Orthorhombic MnInF5 from first principles

The starting structure is that of MnAlF5 (Cmcm), with Al replaced by In.

VASP relaxed the atoms and the lattice in PBE+U, with PBE PAW potentials (F, Mn_pv, In_d), a 520 eV cutoff, Gaussian smearing of 0.05 eV, U = 3.9 eV on Mn d and 4×3×2 k-points along the computed cell's own vectors. r2SCAN was run once at that geometry, with no U, from the same starting spins. The spins are collinear and spin–orbit coupling is left out, so no moment has an orbital part. An atom's moment is the part within a sphere round it, so the atoms' moments needn't add up to the cell's. In a test, such moments on V to Ni lay typically 0.2 to 0.4 μB from measured ordered moments. In a test, a search of spin orders like the one below ended with antiparallel spins for three in four known antiferromagnets, and with parallel ones for seven in eight ferromagnets.

Computing times, on virtual CPUs of a shared server
Method | k-points | Work | Runs | Total CPU time
PBE+U (VASP) | 4×3×2 | 1 cell of 28 atoms, relaxed | 7 | 7.9 h
r2SCAN (VASP) | 4×3×2 | 1 cell of 28 atoms, fixed geometry | 1 | 2.6 h
A total includes any relaxation, mostly from another method's geometry, and further runs for band edges, spin states, other properties or references, whose cells and meshes can differ.

A machine-learned potential finds that the relaxed structure, once disturbed, distorts and gains about 32 meV per atom or more. The PBE+U formation energy is against the pure elements, each relaxed by the same method but with no U on Mn. It includes the fitted corrections of Wang et al. (2021) that the Materials Project uses: −0.462 eV for each F and −1.668 eV for each Mn. In a test on known compounds, such values lay typically 0.05 eV per atom from measured enthalpies, and over 0.18 in one case of ten. It doesn't show whether the crystal is stable against other compounds.

The crystal is orthorhombic (Cmcm). Its 28-atom cell in extended XYZ format, in Å:
28
Lattice="2.0141 -5.3625 0 8.0565 0 0 0 0 10.3214" pbc="T T T"
F 2.014 -1.744 7.741
F 4.028 -3.618 2.58
F 2.014 -4.609 1.016
F 4.028 -0.753 9.305
F 2.014 -1.665 4.014
F 4.028 -3.697 6.307
F 4.028 -3.697 9.175
F 2.014 -1.665 1.146
F 2.014 -4.609 4.145
F 4.028 -0.753 6.177
F 6.042 -1.744 7.741
F 8.056 -3.618 2.58
F 6.042 -4.609 1.016
F 8.056 -0.753 9.305
F 6.042 -1.665 4.014
F 8.056 -3.697 6.307
F 8.056 -3.697 9.175
F 6.042 -1.665 1.146
F 6.042 -4.609 4.145
F 8.056 -0.753 6.177
Mn 2.014 0 0
Mn 2.014 0 5.161
Mn 6.042 0 0
Mn 6.042 0 5.161
In 4.028 -2.191 7.741
In 2.014 -3.172 2.58
In 8.056 -2.191 7.741
In 6.042 -3.172 2.58

Spin moments in μB, in the same order of atoms:
PBE+U: 0.00 0.00 0.00 0.00 −0.02 −0.02 0.02 0.02 0.00 0.00 0.00 0.00 0.00 0.00 0.02 0.02 −0.02 −0.02 0.00 0.00 4.68 −4.68 −4.68 4.68 0.00 0.00 0.00 0.00
r2SCAN: 0.00 0.00 0.00 0.00 −0.02 −0.02 0.02 0.02 0.00 0.00 0.00 0.00 0.00 0.00 0.02 0.02 −0.02 −0.02 0.00 0.00 4.63 −4.63 −4.63 4.63 0.00 0.00 0.00 0.00

Net spin moment of the 28-atom cell: PBE+U gives 0.00 μB, r2SCAN gives 0.00 μB
Formation energy: PBE+U gives −2.840 eV/atom
Volume: PBE+U gives 15.93 Å³ per atom

In PBE+U the state given has antiparallel spins that cancel, and a gap at the computed k-points. Its spins started with sizes of 5 μB on Mn. The cell was doubled to hold this order. The crystal was first relaxed from a start with parallel spins, and two other patterns of signs were then tried at that geometry. The lower lay 4 meV per atom of Mn below the first state, so it was relaxed in its turn and is the one given. The first had parallel spins, with a net moment of 20.00 μB for this cell. So small a difference leaves the true order open. The relaxation kept the symmetry of the atoms and their starting spins. Any distortions of under 0.02 Å were then averaged out.